Relaxed structures: CrZn2Te3

Hydrostatic pressure was applied to CrZn2Te3. The atoms and the lattice relaxed at each pressure.

CrZn2Te3 (Imm2), at 1.5 GPa, spin-polarized, relaxed in PBE (VASP):
{"group": "Imm2", "cell": {"a": 4.275, "b": 13.051, "c": 6.218}, "sites": [["Cr", "2a", 0, 0, 0.4981], ["Te", "2b", 0, 0.5, 0.7432], ["Te", "4d", 0, 0.1668, 0.752], ["Zn", "4d", 0, 0.3308, 0.5023]]}

CrZn2Te3 (Imm2), at 3 GPa, spin-polarized, relaxed in PBE (VASP):
{"group": "Imm2", "cell": {"a": 4.225, "b": 12.906, "c": 6.181}, "sites": [["Cr", "2a", 0, 0, 0.5021], ["Te", "2b", 0, 0.5, 0.2577], ["Te", "4d", 0, 0.1666, 0.2478], ["Zn", "4d", 0, 0.3306, 0.4973]]}

CrZn2Te3 (Imm2), at 6 GPa, spin-polarized, relaxed in PBE (VASP):
{"group": "Imm2", "cell": {"a": 4.137, "b": 12.646, "c": 6.135}, "sites": [["Cr", "2a", 0, 0, 0.503], ["Te", "2b", 0, 0.5, 0.2598], ["Te", "4d", 0, 0.166, 0.2471], ["Zn", "4d", 0, 0.3297, 0.4965]]}
